Relaxed structures: Cu2InAlO4

The amount of Cl in Cu2InAlO4 was varied, by putting it in place of one O atom (next to 1 Al, 1 Cu and 2 In) in cells of 32, 16 and 8 atoms. In each cell the atoms and the lattice relaxed.

Cl substituting for O (next to 1 Al, 1 Cu and 2 In) in Cu2InAlO4 (C2/m), 6.25% Cl, relaxed in PBEsol (VASP):
32
Lattice="5.7892 -4.5971 0.2231 5.0322 1.4824 5.7297 -0.6914 -6.0953 5.5336" pbc="T T T"
O 0.851 -0.036 0.893
Cu 2.639 -3.286 1.451
O 4.5 -3.164 1.691
In 5.291 -1.585 2.898
In 5.384 -7.642 3.032
In 5.463 -4.583 3.032
O 0.523 -4.61 4.004
O 6.335 -6.114 4.268
O 6.295 -2.998 4.257
Cu 2.336 -4.509 4.427
Cu 2.356 -1.473 4.507
O 4.153 -4.572 4.789
Cu 8.102 -3.132 4.761
O 4.22 -1.443 4.809
O 4.262 -7.667 4.872
Cu 2.394 -7.889 5.262
Al 5.12 -9.177 5.736
Al 5.078 -6.127 5.722
Al 5.049 -3.063 5.714
Al 4.862 -0.029 5.901
O 5.887 -4.558 6.591
O 5.942 -7.7 6.656
O 5.883 -1.529 6.685
Cu 1.967 -6.033 6.792
Cu 7.768 -7.705 6.896
Cu 7.705 -4.541 6.965
O 3.766 -3.023 7.149
O 3.782 -6.123 7.178
O 9.487 -4.619 7.536
In 4.545 -4.553 8.414
Cl 6.543 -6.058 9.088
O 9.285 -9.295 10.558

Cl substituting for O (next to 1 Al, 1 Cu and 2 In) in Cu2InAlO4 (C2/m), 12.5% Cl, relaxed in PBEsol (VASP):
16
Lattice="-5.8409 1.5504 -0.2595 -0.0689 5.9509 -0.124 0.7578 -2.8814 -5.6679" pbc="T T T"
Al 0.484 1.561 -5.55
O -4.344 1.683 -5.109
O -4.344 4.573 -5.071
Cu -2.444 -1.421 -4.718
Cu -2.536 1.591 -4.593
O -0.637 -1.435 -4.338
O -0.689 1.569 -4.1
In 0.179 0.017 -2.878
In 0.2 3.117 -2.881
Cl -3.224 0.386 -2.652
O -4.688 3.124 -1.847
Cu -2.878 3.103 -1.281
O -1.017 3.027 -0.97
O -0.731 -0.132 -0.908
Cu -2.759 5.682 -0.821
Al -0.038 1.463 -0.05

Cl substituting for O (next to 1 Al, 1 Cu and 2 In) in Cu2InAlO4 (C2/m), 12.5% Cl, relaxed in r2SCAN (VASP):
16
Lattice="-5.8683 1.5407 -0.2583 -0.0636 5.9345 -0.1247 0.7606 -2.8723 -5.6801" pbc="T T T"
Al 0.483 1.556 -5.55
O -4.369 1.672 -5.126
O -4.367 4.553 -5.078
Cu -2.463 -1.428 -4.724
Cu -2.546 1.601 -4.604
O -0.642 -1.428 -4.367
O -0.68 1.564 -4.105
In 0.175 0.006 -2.879
In 0.2 3.112 -2.887
Cl -3.201 0.381 -2.662
O -4.723 3.107 -1.854
Cu -2.89 3.093 -1.296
O -1.016 3.022 -0.969
O -0.726 -0.134 -0.897
Cu -2.76 5.67 -0.811
Al -0.042 1.46 -0.053

Cl substituting for O (next to 1 Al, 1 Cu and 2 In) in Cu2InAlO4 (C2/m), 25% Cl, relaxed in PBEsol (VASP):
8
Lattice="0 2.9884 0 0.1762 0 6.6953 5.6912 -1.4942 1.1796" pbc="T T T"
O 0.841 0 1.159
Al 5.674 0 1.332
Cu 2.573 0 1.784
O 4.235 0 2.603
In 4.972 1.494 3.989
Cl 1.927 1.494 5.052
Cu 3.636 1.494 6.276
O 5.214 1.494 7.136
